Relaxed structures: V3SnO8

In V3SnO8, one V atom in 9 (site 3 of 3) was replaced by Cr, Ga or Sb. All runs used one cell of 36 atoms, in which the atoms and the lattice relaxed.

V3SnO8 (P1), spin-polarized, relaxed in HSE06:
36
Lattice="1.9165 -3.7748 -6.2552 -4.2404 1.8886 -6.2385 6.1587 5.6654 -0.0188" pbc="T T T"
O 1.223 1.892 -10.619
O 4.097 3.779 -10.55
V 1.461 1.89 -9.018
V 3.814 3.777 -8.897
O 3.374 1.889 -8.761
O -2.784 0 -8.743
O 1.825 0.002 -8.501
O 1.825 3.778 -8.502
O -0.452 -1.888 -8.29
O -0.451 1.889 -8.29
O 3.824 0.001 -6.779
O -2.333 1.888 -6.762
O 3.825 3.778 -6.78
O 1.491 -1.886 -6.581
O 1.491 1.89 -6.582
O 1.492 5.666 -6.582
V 5.592 0.002 -6.493
V -0.566 1.889 -6.476
V 5.592 3.778 -6.494
O -0.178 0.002 -6.255
Sn 1.925 0.002 -6.255
O 5.98 1.891 -6.273
O -0.177 3.779 -6.256
Sn 1.925 3.778 -6.256
Sn -4.233 1.889 -6.238
O -0.694 1.891 -4.363
O 5.464 3.78 -4.381
O 2.179 0.001 -4.293
O 2.18 3.778 -4.294
V -0.456 1.888 -2.763
V 5.702 3.777 -2.781
V 1.896 0 -2.64
V 1.897 3.776 -2.641
O 1.457 1.888 -2.506
O -0.093 0 -2.245
O 3.79 3.776 -2.052

V3SnO8 (started in P1), spin-polarized, relaxed in PBEsol (doubtful: it relaxed to a cell whose proportions differ from the given one's by over 8%):
{"group": "Cm", "cell": {"a": 12.205, "b": 3.778, "c": 6.479, "beta": 106.73}, "sites": [["O", "2a", 0.0501, 0.5, 0.0668], ["O", "2a", 0.0646, 0, 0.3643], ["O", "2a", 0.1624, 0.5, 0.7051], ["O", "2a", 0.1744, 0, 0.0038], ["O", "2a", 0.2465, 0.5, 0.3465], ["O", "2a", 0.3581, 0.5, 0.0816], ["O", "2a", 0.4312, 0.5, 0.6898], ["O", "2a", 0.4393, 0, 0.4], ["Sn", "2a", 0.0039, 0, 0.0046], ["V", "2a", 0.1055, 0.5, 0.429], ["V", "2a", 0.2052, 0.5, 0.9978], ["V", "2a", 0.3995, 0.5, 0.4165]]}

V3SnO8 (P1), spin-polarized, relaxed in r2SCAN:
36
Lattice="1.8886 -3.7835 -6.2533 -4.2491 1.8918 -6.2575 6.1381 5.6757 0.004" pbc="T T T"
O 1.203 1.892 -10.618
O 4.037 3.783 -10.555
V 1.412 1.892 -8.989
V 3.858 3.783 -8.877
O -2.775 0 -8.773
O 3.363 1.892 -8.769
O 1.792 0 -8.512
O 1.792 3.784 -8.512
O -0.496 -1.892 -8.346
O -0.496 1.892 -8.346
O 3.766 0 -6.774
O -2.372 1.892 -6.778
O 3.766 3.784 -6.774
O 1.454 -1.892 -6.628
O 1.454 1.892 -6.628
O 1.454 5.676 -6.628
V 5.525 0.001 -6.388
V -0.613 1.892 -6.392
V 5.525 3.784 -6.388
Sn 1.863 0 -6.273
Sn 8.001 1.892 -6.269
Sn 1.864 3.784 -6.273
O -0.216 0 -6.237
O 5.922 1.892 -6.233
O -0.216 3.784 -6.237
O -0.685 1.892 -4.364
O 5.453 3.784 -4.36
O 2.148 0 -4.301
O 2.148 3.783 -4.301
V -0.476 1.892 -2.736
V 5.662 3.784 -2.732
V 1.969 -0.001 -2.624
V 1.969 3.783 -2.624
O 1.474 1.892 -2.516
O -0.097 0 -2.259
O 3.753 3.784 -2.088

V3SnO8 (P1), spin-polarized, relaxed in HISS:
36
Lattice="1.9106 -3.7617 -6.2168 -4.2233 1.8785 -6.1968 6.1315 5.6376 -0.0163" pbc="T T T"
O 1.217 1.875 -10.555
O 4.069 3.757 -10.483
V 1.455 1.878 -8.963
V 3.799 3.758 -8.836
O -2.769 0 -8.684
O 3.363 1.878 -8.702
O 1.816 -0.002 -8.446
O 1.815 3.757 -8.444
O -0.444 -1.881 -8.24
O -0.445 1.879 -8.238
O 3.808 -0.003 -6.731
O -2.325 1.878 -6.712
O 3.807 3.757 -6.73
O 1.488 -1.882 -6.53
O 1.488 1.877 -6.529
O 1.487 5.636 -6.527
V 5.571 -0.011 -6.449
V -0.562 1.87 -6.43
V 5.57 3.749 -6.448
O -0.175 -0.003 -6.22
Sn 1.919 -0.003 -6.216
Sn -4.214 1.878 -6.197
O 5.957 1.876 -6.238
O -0.176 3.757 -6.219
Sn 1.918 3.756 -6.215
O 5.44 3.755 -4.357
O 2.16 0 -4.269
O -0.693 1.877 -4.34
O 2.159 3.759 -4.267
V 5.677 3.759 -2.765
V -0.455 1.88 -2.747
V 1.89 0.001 -2.622
V 1.89 3.76 -2.621
O 1.453 1.88 -2.486
O -0.094 0 -2.23
O 3.777 3.759 -2.04

Cr substituting for V (site 3 of 3) in V3SnO8 (P1), 1 in 9, spin-polarized, relaxed in HSE06:
36
Lattice="1.8789 -3.7878 -6.2829 -4.2115 1.8648 -6.2643 6.148 5.7144 -0.0029" pbc="T T T"
O 1.171 1.94 -10.613
O 4.116 3.697 -10.622
V 1.306 1.946 -9.033
V 3.953 3.77 -8.939
O -2.733 -0.255 -8.83
O 3.319 2.002 -8.785
O 1.781 0.11 -8.557
O -0.547 -1.945 -8.463
O 1.686 3.717 -8.529
O -0.311 1.939 -8.439
O -2.258 1.814 -6.877
O 1.51 -1.921 -6.769
O 3.751 0.064 -6.838
O 3.762 3.717 -6.807
O 1.549 5.674 -6.76
V 5.55 0.046 -6.571
V 5.521 3.778 -6.379
O -0.167 -0.028 -6.256
Sn -4.152 1.821 -6.31
O 6.016 1.835 -6.261
O 1.39 1.897 -6.341
Sn 1.884 3.794 -6.307
O -0.199 3.918 -6.27
Sn 1.879 -0.015 -6.247
V -0.544 1.851 -6.058
O -0.718 1.936 -4.431
O 5.447 3.768 -4.367
O 2.147 -0.157 -4.272
O 2.106 3.947 -4.318
V 5.68 3.776 -2.764
V 1.892 3.887 -2.67
V 1.958 0.105 -2.615
O 1.525 1.925 -2.598
Cr -0.411 1.902 -2.536
O -0.017 -0.025 -2.32
O 3.76 3.879 -2.116

Cr substituting for V (site 3 of 3) in V3SnO8 (P1), 1 in 9, spin-polarized, relaxed in PBEsol (doubtful: it relaxed to a cell whose proportions differ from the given one's by over 8%):
36
Lattice="1.8476 -3.8032 -6.1979 -4.2072 1.8683 -6.1968 6.1236 5.7458 0.0154" pbc="T T T"
O 1.242 1.909 -10.586
O 4.064 3.746 -10.476
V 1.386 1.909 -8.873
V 3.917 3.896 -8.783
O -2.719 -0.141 -8.687
O 3.367 1.924 -8.672
O -0.441 1.985 -8.473
O 1.774 0.026 -8.439
O 1.77 3.787 -8.444
O -0.526 -1.89 -8.32
O -2.28 1.83 -6.755
O 1.418 -1.925 -6.66
O 3.74 0.04 -6.687
O 3.76 3.742 -6.664
O 1.335 1.886 -6.554
O 1.431 5.69 -6.611
O -0.261 -0.039 -6.234
Sn 1.809 -0.019 -6.215
V 5.461 0.042 -6.194
O 5.898 1.947 -6.217
O -0.257 3.807 -6.221
Sn 1.821 3.786 -6.231
V 5.459 3.819 -6.165
V -0.592 1.891 -6.026
O -0.648 1.887 -4.353
O 5.441 3.83 -4.364
O 2.006 -0.098 -4.253
O 2.114 3.809 -4.264
V 2.034 0.143 -2.56
V 5.611 3.83 -2.642
V 2.01 3.931 -2.576
Cr -0.421 1.894 -2.516
O 1.535 1.907 -2.49
O -0.084 -0.033 -2.248
O 3.756 3.885 -2.14
Sn 6.124 5.709 -0.039

Cr substituting for V (site 3 of 3) in V3SnO8 (P1), 1 in 9, spin-polarized, relaxed in r2SCAN:
36
Lattice="1.8742 -3.8015 -6.2659 -4.2146 1.8757 -6.254 6.1357 5.7277 0.0024" pbc="T T T"
O 1.2 1.932 -10.635
O 4.105 3.704 -10.601
V 1.327 1.932 -9.024
V 3.937 3.807 -8.906
O -2.711 -0.206 -8.798
O 3.316 1.975 -8.752
O 1.761 0.083 -8.531
O -0.362 1.965 -8.452
O 1.72 3.741 -8.515
O -0.534 -1.946 -8.406
O -2.271 1.839 -6.852
O 3.732 0.05 -6.809
O 3.759 3.726 -6.754
O 1.486 -1.926 -6.734
O 1.522 5.694 -6.74
V 5.517 0.043 -6.502
O 1.372 1.896 -6.393
O -0.213 -0.039 -6.262
Sn 1.846 -0.016 -6.25
Sn -4.175 1.837 -6.304
Sn 1.846 3.802 -6.305
V 5.487 3.788 -6.308
O -0.227 3.89 -6.262
O 5.974 1.873 -6.246
V -0.568 1.869 -6.054
O -0.707 1.92 -4.4
O 5.464 3.787 -4.394
O 2.122 -0.144 -4.279
O 2.11 3.941 -4.323
V 5.668 3.799 -2.737
V 1.915 3.897 -2.656
V 2 0.109 -2.6
O 1.536 1.929 -2.579
Cr -0.42 1.901 -2.53
O -0.029 -0.02 -2.292
O 3.745 3.881 -2.109

Cr substituting for V (site 3 of 3) in V3SnO8 (P1), 1 in 9, spin-polarized, relaxed in HISS:
36
Lattice="1.8736 -3.7689 -6.252 -4.1964 1.857 -6.2335 6.1221 5.6817 -0.003" pbc="T T T"
O 4.082 3.694 -10.567
O 1.161 1.93 -10.548
V 1.299 1.938 -8.982
V 3.937 3.751 -8.893
O -2.72 -0.245 -8.782
O 3.307 1.999 -8.751
O 1.777 0.112 -8.52
O 1.668 3.698 -8.484
O -0.549 -1.935 -8.437
O -0.308 1.915 -8.386
O 3.734 0.064 -6.801
O -2.26 1.806 -6.837
O 3.738 3.7 -6.785
O 1.513 -1.911 -6.731
O 1.542 5.643 -6.71
V 5.529 0.04 -6.536
V 5.503 3.757 -6.355
Sn -4.138 1.816 -6.275
O 1.398 1.889 -6.323
Sn 1.882 3.774 -6.269
O -0.155 -0.026 -6.232
Sn 1.874 -0.014 -6.213
O 5.996 1.817 -6.234
O -0.195 3.897 -6.24
V -0.538 1.848 -6.043
O -0.707 1.925 -4.426
O 2.139 -0.153 -4.254
O 5.415 3.745 -4.333
O 2.093 3.922 -4.297
V 5.652 3.753 -2.747
V 1.883 3.857 -2.656
V 1.945 0.084 -2.603
O 1.524 1.912 -2.582
Cr -0.408 1.892 -2.528
O -0.018 -0.03 -2.307
O 3.746 3.853 -2.102

Ga substituting for V (site 3 of 3) in V3SnO8 (P1), 1 in 9, spin-polarized, relaxed in HSE06:
36
Lattice="1.8962 -3.7705 -6.2685 -4.2333 1.8772 -6.2577 6.1438 5.6631 -0.0059" pbc="T T T"
O 1.216 1.901 -10.658
O 4.067 3.801 -10.582
V 1.469 1.883 -9.069
V 3.806 3.807 -8.931
O -2.761 0.068 -8.794
O 3.366 1.879 -8.828
O 1.825 -0.025 -8.536
O -0.503 1.892 -8.488
O 1.824 3.78 -8.53
O -0.479 -1.894 -8.318
O 3.774 0.039 -6.811
O -2.293 1.834 -6.782
O 3.778 3.728 -6.8
O 1.493 -1.895 -6.62
O 1.342 1.878 -6.586
O 1.483 5.654 -6.599
V 5.554 0.002 -6.512
V 5.545 3.751 -6.467
O -0.208 -0.097 -6.268
Sn 1.882 -0.004 -6.275
Sn -4.188 1.864 -6.296
O 5.965 1.908 -6.26
Sn 1.877 3.764 -6.3
O -0.225 3.853 -6.286
V -0.591 1.864 -6.093
O -0.68 1.881 -4.46
O 5.425 3.787 -4.374
O 2.139 -0.006 -4.305
O 2.109 3.705 -4.318
V 5.697 3.827 -2.779
V 1.916 3.779 -2.655
V 2.088 0.063 -2.618
Ga -0.515 1.85 -2.567
O 1.574 1.781 -2.497
O -0.121 0.005 -2.219
O 3.775 3.825 -2.07

Ga substituting for V (site 3 of 3) in V3SnO8 (P1), 1 in 9, spin-polarized, relaxed in PBEsol (doubtful: it relaxed to a cell whose proportions differ from the given one's by over 8%):
36
Lattice="1.8742 -3.7779 -6.2271 -4.2213 1.8834 -6.2291 6.1087 5.6755 0.0041" pbc="T T T"
O 1.259 1.892 -10.643
O 4.104 3.743 -10.538
V 1.401 1.898 -8.947
V 3.889 3.788 -8.846
O -2.738 -0.098 -8.739
O 3.352 1.952 -8.707
O 1.796 0.021 -8.481
O -0.437 1.915 -8.547
O 1.758 3.771 -8.494
O -0.536 -1.893 -8.312
O -2.273 1.854 -6.807
O 3.761 0.064 -6.733
O 3.749 3.737 -6.687
O 1.418 5.668 -6.654
O 1.414 -1.9 -6.628
O 1.314 1.89 -6.586
O -0.257 -0.019 -6.263
Sn 1.833 0 -6.264
V 5.485 0.024 -6.254
O -0.267 3.782 -6.266
Sn 1.82 3.779 -6.252
O 5.91 1.908 -6.229
V 5.455 3.771 -6.21
V -0.61 1.881 -6.075
O -0.756 1.886 -4.42
O 5.436 3.79 -4.373
O 2.012 -0.058 -4.3
O 2.094 3.856 -4.284
V 5.624 3.784 -2.673
V 2.056 0.057 -2.595
Ga -0.481 1.881 -2.562
V 2.012 3.766 -2.589
O 1.574 1.906 -2.507
O -0.077 -0.019 -2.248
O 3.759 3.791 -2.15
Sn 0.022 -0.013 -0.048

Ga substituting for V (site 3 of 3) in V3SnO8 (P1), 1 in 9, spin-polarized, relaxed in r2SCAN:
36
Lattice="1.8757 -3.785 -6.2763 -4.2281 1.8798 -6.275 6.1238 5.6863 0.0071" pbc="T T T"
O 1.232 1.885 -10.694
O 4.047 3.791 -10.606
V 1.44 1.873 -9.065
V 3.807 3.828 -8.933
O -2.772 0.025 -8.813
O 3.361 1.868 -8.818
O -0.477 1.892 -8.552
O 1.791 3.785 -8.558
O 1.801 -0.013 -8.548
O -0.501 -1.895 -8.341
O 3.739 0.041 -6.798
O -2.284 1.844 -6.83
O 3.734 3.74 -6.808
O 1.48 -1.909 -6.66
O 1.336 1.88 -6.613
O 1.456 5.675 -6.631
V 5.496 0.034 -6.41
V 5.5 3.762 -6.433
O -0.236 -0.082 -6.275
Sn 1.838 -0.009 -6.292
Sn -4.185 1.864 -6.32
O -0.238 3.805 -6.299
Sn 1.832 3.776 -6.309
O 5.923 1.941 -6.241
V -0.596 1.893 -6.088
O -0.706 1.874 -4.437
O 5.407 3.813 -4.356
O 2.083 -0.011 -4.318
O 2.122 3.74 -4.32
V 5.643 3.828 -2.741
V 2.076 0.066 -2.617
Ga -0.501 1.872 -2.564
V 1.978 3.794 -2.64
O 1.564 1.844 -2.501
O -0.125 -0.007 -2.234
O 3.755 3.834 -2.109

Ga substituting for V (site 3 of 3) in V3SnO8 (P1), 1 in 9, spin-polarized, relaxed in HISS:
36
Lattice="1.8943 -3.7512 -6.2266 -4.2141 1.8673 -6.2112 6.1196 5.6304 -0.0091" pbc="T T T"
O 1.208 1.886 -10.581
O 4.048 3.779 -10.508
V 1.468 1.868 -9.003
V 3.796 3.784 -8.866
O 3.358 1.865 -8.769
O -2.745 0.079 -8.732
O 1.823 -0.038 -8.479
O 1.82 3.761 -8.473
O -0.504 1.878 -8.412
O -0.466 -1.884 -8.266
O 3.764 0.033 -6.762
O 3.767 3.713 -6.753
O -2.289 1.823 -6.726
O 1.492 -1.885 -6.551
O 1.357 1.866 -6.551
V 5.54 -0.007 -6.465
O 1.483 5.623 -6.542
V 5.532 3.725 -6.42
Sn 1.879 3.743 -6.257
O -0.214 3.833 -6.251
O -0.194 -0.095 -6.234
Sn 1.885 -0.007 -6.231
Sn -4.171 1.857 -6.246
O 5.946 1.894 -6.225
V -0.58 1.846 -6.068
O -0.662 1.869 -4.442
O 5.402 3.768 -4.351
O 2.136 0.005 -4.273
O 2.092 3.678 -4.292
V 5.671 3.81 -2.765
V 2.079 0.064 -2.598
Ga -0.527 1.84 -2.567
V 1.909 3.75 -2.636
O 1.577 1.764 -2.474
O -0.125 0.015 -2.204
O 3.764 3.803 -2.063

Sb substituting for V (site 3 of 3) in V3SnO8 (P1), 1 in 9, spin-polarized, relaxed in HSE06:
36
Lattice="1.8895 -3.8494 -6.2756 -4.2325 1.9169 -6.2694 6.1252 5.7695 0.0024" pbc="T T T"
O 1.133 1.938 -10.64
O 4.021 3.844 -10.558
V 1.392 1.946 -9.056
V 3.74 3.835 -8.894
O -2.769 -0.023 -8.79
O 3.305 1.926 -8.791
O 1.765 0.011 -8.57
O 1.767 3.834 -8.555
O -0.435 -1.959 -8.407
O -0.431 1.913 -8.229
O 3.745 3.811 -6.851
O 3.747 0.027 -6.827
O -2.367 1.892 -6.835
O 1.517 -1.944 -6.709
O 1.51 5.769 -6.688
V 5.545 -0.014 -6.512
O 1.429 1.928 -6.492
V 5.533 3.798 -6.391
V -0.551 1.84 -6.337
Sn 1.865 3.859 -6.293
O -0.2 3.987 -6.29
O -0.145 -0.026 -6.229
Sn 1.89 0.002 -6.206
O 5.98 1.838 -6.245
Sn 1.898 7.65 -6.231
O -0.708 1.986 -4.553
O 5.412 3.802 -4.356
O 2.193 -0.074 -4.252
O 2.133 3.934 -4.316
V 5.661 3.825 -2.757
Sb -0.477 1.927 -2.659
V 1.908 3.92 -2.659
V 1.958 -0.075 -2.579
O 1.493 1.944 -2.566
O -0.088 -0.003 -2.332
O 3.756 3.891 -2.084

Sb substituting for V (site 3 of 3) in V3SnO8 (P1), 1 in 9, spin-polarized, relaxed in PBEsol (doubtful: it relaxed to a cell whose proportions differ from the given one's by over 8%):
36
Lattice="1.8678 -3.8205 -6.2491 -4.2445 1.9145 -6.2687 6.11 5.7327 0.0151" pbc="T T T"
Sn 3.729 3.795 -12.452
O 1.195 1.904 -10.687
O 4.141 3.811 -10.534
V 1.361 1.941 -8.966
V 3.765 3.816 -8.851
O -2.786 -0.013 -8.8
O 3.323 1.92 -8.762
O 1.743 3.822 -8.563
O 1.752 0.043 -8.522
O -0.481 1.872 -8.422
O -0.498 -1.929 -8.305
O -2.357 1.872 -6.853
O 3.744 0.054 -6.776
O 3.738 3.817 -6.771
O 1.364 1.928 -6.667
O 1.388 5.734 -6.678
O 1.447 -1.915 -6.641
O -0.222 -0.013 -6.273
V -0.613 1.922 -6.296
O -0.263 3.84 -6.343
Sn 1.82 3.835 -6.255
Sn 1.836 0.031 -6.227
V 5.478 0.002 -6.229
O 5.914 1.919 -6.224
V 5.476 3.822 -6.227
O -0.788 1.951 -4.531
O 5.413 3.818 -4.397
O 2.129 -0.007 -4.287
O 2.078 3.847 -4.296
V 5.596 3.797 -2.687
V 2.009 -0.097 -2.577
Sb -0.487 1.91 -2.636
V 2.018 3.908 -2.582
O 1.512 1.922 -2.514
O -0.102 -0.04 -2.291
O 3.748 3.866 -2.165

Sb substituting for V (site 3 of 3) in V3SnO8 (P1), 1 in 9, spin-polarized, relaxed in r2SCAN:
36
Lattice="1.8961 -3.8385 -6.279 -4.2394 1.9376 -6.2866 6.114 5.7531 -0.0074" pbc="T T T"
O 1.174 1.942 -10.679
O 4.048 3.834 -10.607
V 1.381 1.945 -9.064
V 3.754 3.835 -8.929
O -2.766 0.001 -8.811
O 3.307 1.926 -8.785
O 1.761 0.028 -8.576
O 1.759 3.833 -8.577
O -0.449 -1.952 -8.386
O -0.436 1.902 -8.312
O -2.367 1.947 -6.875
O 3.736 0.035 -6.826
O 3.75 3.828 -6.842
O 1.512 -1.931 -6.712
O 1.484 5.781 -6.736
V 5.523 0.001 -6.476
O 1.424 1.943 -6.549
V 5.502 3.816 -6.35
O -0.168 -0.041 -6.25
V -0.562 1.922 -6.34
O 5.961 1.876 -6.254
O -0.217 3.947 -6.317
Sn 1.846 3.875 -6.315
Sn 1.879 7.663 -6.275
Sn 1.863 0.021 -6.226
O -0.74 1.982 -4.537
O 5.413 3.796 -4.402
O 2.197 -0.048 -4.275
O 2.141 3.955 -4.339
V 5.629 3.808 -2.756
Sb -0.491 1.922 -2.657
V 1.931 3.91 -2.664
V 1.993 -0.098 -2.583
O 1.496 1.962 -2.582
O -0.095 -0.009 -2.323
O 3.73 3.865 -2.105

Sb substituting for V (site 3 of 3) in V3SnO8 (P1), 1 in 9, spin-polarized, relaxed in HISS:
36
Lattice="1.8784 -3.8315 -6.2416 -4.2161 1.903 -6.235 6.1028 5.7431 0.0062" pbc="T T T"
O 1.125 1.923 -10.58
O 3.994 3.833 -10.499
V 1.385 1.934 -9.004
O 3.298 1.913 -8.75
V 3.728 3.817 -8.84
O -2.756 -0.024 -8.736
O 1.753 0.002 -8.524
O 1.759 3.814 -8.505
O -0.43 -1.949 -8.375
O -0.434 1.907 -8.19
O 3.725 0.026 -6.786
O -2.36 1.873 -6.787
O 3.72 3.785 -6.812
O 1.515 -1.935 -6.675
O 1.507 5.736 -6.633
V 5.52 -0.014 -6.467
O 1.425 1.914 -6.468
V 5.509 3.779 -6.355
V -0.552 1.828 -6.301
Sn 1.858 3.833 -6.253
O -0.198 3.963 -6.256
O -0.146 -0.022 -6.202
Sn 1.879 0 -6.173
O 5.96 1.826 -6.213
Sn 1.891 7.61 -6.19
O -0.685 1.968 -4.523
O 5.391 3.789 -4.318
O 2.115 3.892 -4.292
O 2.169 -0.072 -4.235
V 5.639 3.811 -2.733
V 1.949 -0.068 -2.567
Sb -0.473 1.917 -2.643
V 1.906 3.899 -2.64
O 1.482 1.928 -2.544
O -0.093 0.005 -2.315
O 3.745 3.876 -2.069
